Relaxed structures: TiIr6Rh

In TiIr6Rh, one Rh atom in 4 was replaced by Fe, Co or Au. All runs used one cell of 32 atoms, in which the atoms and the lattice relaxed.

TiIr6Rh (Fm-3m), relaxed in PBEsol:
{"group": "Fm-3m", "cell": {"a": 7.651}, "sites": [["Ir", "24d", 0, 0.25, 0.25], ["Rh", "4b", 0, 0, 0.5], ["Ti", "4a", 0, 0, 0]]}

TiIr6Rh (Fm-3m), relaxed in r2SCAN+rVV10:
{"group": "Fm-3m", "cell": {"a": 7.662}, "sites": [["Ir", "24d", 0, 0.25, 0.25], ["Rh", "4b", 0, 0, 0.5], ["Ti", "4a", 0, 0, 0]]}

TiIr6Rh (Fm-3m), relaxed in HSE06:
{"group": "Fm-3m", "cell": {"a": 7.646}, "sites": [["Ir", "24d", 0, 0.25, 0.25], ["Rh", "4b", 0, 0, 0.5], ["Ti", "4a", 0, 0, 0]]}

TiIr6Rh (Fm-3m), relaxed in HISS:
{"group": "Fm-3m", "cell": {"a": 7.618}, "sites": [["Ir", "24d", 0, 0.25, 0.25], ["Rh", "4b", 0, 0, 0.5], ["Ti", "4a", 0, 0, 0]]}

Fe substituting for Rh in TiIr6Rh (Fm-3m), 1 in 4, spin-polarized, relaxed in r2SCAN:
{"group": "Pm-3m", "cell": {"a": 7.678}, "sites": [["Fe", "1b", 0.5, 0.5, 0.5], ["Ir", "12i", 0, 0.2506, 0.2506], ["Ir", "12j", 0.2502, 0.2502, 0.5], ["Rh", "3d", 0, 0, 0.5], ["Ti", "1a", 0, 0, 0], ["Ti", "3c", 0, 0.5, 0.5]]}

Fe substituting for Rh in TiIr6Rh (Fm-3m), 1 in 4, spin-polarized, relaxed in PBEsol:
{"group": "Pm-3m", "cell": {"a": 7.638}, "sites": [["Fe", "1b", 0.5, 0.5, 0.5], ["Ir", "12i", 0, 0.2504, 0.2504], ["Ir", "12j", 0.2514, 0.2514, 0.5], ["Rh", "3d", 0, 0, 0.5], ["Ti", "1a", 0, 0, 0], ["Ti", "3c", 0, 0.5, 0.5]]}

Fe substituting for Rh in TiIr6Rh (Fm-3m), 1 in 4, spin-polarized, relaxed in r2SCAN+rVV10:
{"group": "Pm-3m", "cell": {"a": 7.655}, "sites": [["Fe", "1b", 0.5, 0.5, 0.5], ["Ir", "12i", 0, 0.2505, 0.2505], ["Ir", "12j", 0.2503, 0.2503, 0.5], ["Rh", "3d", 0, 0, 0.5], ["Ti", "1a", 0, 0, 0], ["Ti", "3c", 0, 0.5, 0.5]]}

Fe substituting for Rh in TiIr6Rh (Fm-3m), 1 in 4, spin-polarized, relaxed in HSE06:
{"group": "Pm-3m", "cell": {"a": 7.647}, "sites": [["Fe", "1b", 0.5, 0.5, 0.5], ["Ir", "12i", 0, 0.2508, 0.2508], ["Ir", "12j", 0.2492, 0.2492, 0.5], ["Rh", "3d", 0, 0, 0.5], ["Ti", "1a", 0, 0, 0], ["Ti", "3c", 0, 0.5, 0.5]]}

Fe substituting for Rh in TiIr6Rh (Fm-3m), 1 in 4, spin-polarized, relaxed in HISS (doubtful):
{"group": "Pm-3m", "cell": {"a": 7.622}, "sites": [["Fe", "1b", 0.5, 0.5, 0.5], ["Ir", "12i", 0, 0.2507, 0.2507], ["Ir", "12j", 0.2495, 0.2495, 0.5], ["Rh", "3d", 0, 0, 0.5], ["Ti", "1a", 0, 0, 0], ["Ti", "3c", 0, 0.5, 0.5]]}

Co substituting for Rh in TiIr6Rh (Fm-3m), 1 in 4, spin-polarized, relaxed in r2SCAN:
{"group": "Pm-3m", "cell": {"a": 7.672}, "sites": [["Co", "1b", 0.5, 0.5, 0.5], ["Ir", "12i", 0, 0.2505, 0.2505], ["Ir", "12j", 0.2508, 0.2508, 0.5], ["Rh", "3d", 0, 0, 0.5], ["Ti", "1a", 0, 0, 0], ["Ti", "3c", 0, 0.5, 0.5]]}

Co substituting for Rh in TiIr6Rh (Fm-3m), 1 in 4, spin-polarized, relaxed in PBEsol:
{"group": "Pm-3m", "cell": {"a": 7.636}, "sites": [["Co", "1b", 0.5, 0.5, 0.5], ["Ir", "12i", 0, 0.2504, 0.2504], ["Ir", "12j", 0.2512, 0.2512, 0.5], ["Rh", "3d", 0, 0, 0.5], ["Ti", "1a", 0, 0, 0], ["Ti", "3c", 0, 0.5, 0.5]]}

Co substituting for Rh in TiIr6Rh (Fm-3m), 1 in 4, spin-polarized, relaxed in r2SCAN+rVV10:
{"group": "Pm-3m", "cell": {"a": 7.65}, "sites": [["Co", "1b", 0.5, 0.5, 0.5], ["Ir", "12i", 0, 0.2505, 0.2505], ["Ir", "12j", 0.2508, 0.2508, 0.5], ["Rh", "3d", 0, 0, 0.5], ["Ti", "1a", 0, 0, 0], ["Ti", "3c", 0, 0.5, 0.5]]}

Co substituting for Rh in TiIr6Rh (Fm-3m), 1 in 4, spin-polarized, relaxed in HSE06 (doubtful):
{"group": "Pm-3m", "cell": {"a": 7.644}, "sites": [["Co", "1b", 0.5, 0.5, 0.5], ["Ir", "12i", 0, 0.2507, 0.2507], ["Ir", "12j", 0.2489, 0.2489, 0.5], ["Rh", "3d", 0, 0, 0.5], ["Ti", "1a", 0, 0, 0], ["Ti", "3c", 0, 0.5, 0.5]]}

Co substituting for Rh in TiIr6Rh (Fm-3m), 1 in 4, spin-polarized, relaxed in HISS (doubtful):
{"group": "Pm-3m", "cell": {"a": 7.62}, "sites": [["Co", "1b", 0.5, 0.5, 0.5], ["Ir", "12i", 0, 0.2508, 0.2508], ["Ir", "12j", 0.2482, 0.2482, 0.5], ["Rh", "3d", 0, 0, 0.5], ["Ti", "1a", 0, 0, 0], ["Ti", "3c", 0, 0.5, 0.5]]}

Au substituting for Rh in TiIr6Rh (Fm-3m), 1 in 4, relaxed in r2SCAN:
{"group": "Pm-3m", "cell": {"a": 7.705}, "sites": [["Au", "1b", 0.5, 0.5, 0.5], ["Ir", "12i", 0, 0.2501, 0.2501], ["Ir", "12j", 0.2458, 0.2458, 0.5], ["Rh", "3d", 0, 0, 0.5], ["Ti", "1a", 0, 0, 0], ["Ti", "3c", 0, 0.5, 0.5]]}

Au substituting for Rh in TiIr6Rh (Fm-3m), 1 in 4, relaxed in PBEsol:
{"group": "Pm-3m", "cell": {"a": 7.671}, "sites": [["Au", "1b", 0.5, 0.5, 0.5], ["Ir", "12i", 0, 0.2501, 0.2501], ["Ir", "12j", 0.246, 0.246, 0.5], ["Rh", "3d", 0, 0, 0.5], ["Ti", "1a", 0, 0, 0], ["Ti", "3c", 0, 0.5, 0.5]]}

Au substituting for Rh in TiIr6Rh (Fm-3m), 1 in 4, relaxed in r2SCAN+rVV10:
{"group": "Pm-3m", "cell": {"a": 7.682}, "sites": [["Au", "1b", 0.5, 0.5, 0.5], ["Ir", "12i", 0, 0.2501, 0.2501], ["Ir", "12j", 0.2459, 0.2459, 0.5], ["Rh", "3d", 0, 0, 0.5], ["Ti", "1a", 0, 0, 0], ["Ti", "3c", 0, 0.5, 0.5]]}

Au substituting for Rh in TiIr6Rh (Fm-3m), 1 in 4, relaxed in HSE06:
{"group": "Pm-3m", "cell": {"a": 7.669}, "sites": [["Au", "1b", 0.5, 0.5, 0.5], ["Ir", "12i", 0, 0.2507, 0.2507], ["Ir", "12j", 0.2452, 0.2452, 0.5], ["Rh", "3d", 0, 0, 0.5], ["Ti", "1a", 0, 0, 0], ["Ti", "3c", 0, 0.5, 0.5]]}

Au substituting for Rh in TiIr6Rh (Fm-3m), 1 in 4, relaxed in HISS:
{"group": "Pm-3m", "cell": {"a": 7.641}, "sites": [["Au", "1b", 0.5, 0.5, 0.5], ["Ir", "12i", 0, 0.2507, 0.2507], ["Ir", "12j", 0.2451, 0.2451, 0.5], ["Rh", "3d", 0, 0, 0.5], ["Ti", "1a", 0, 0, 0], ["Ti", "3c", 0, 0.5, 0.5]]}
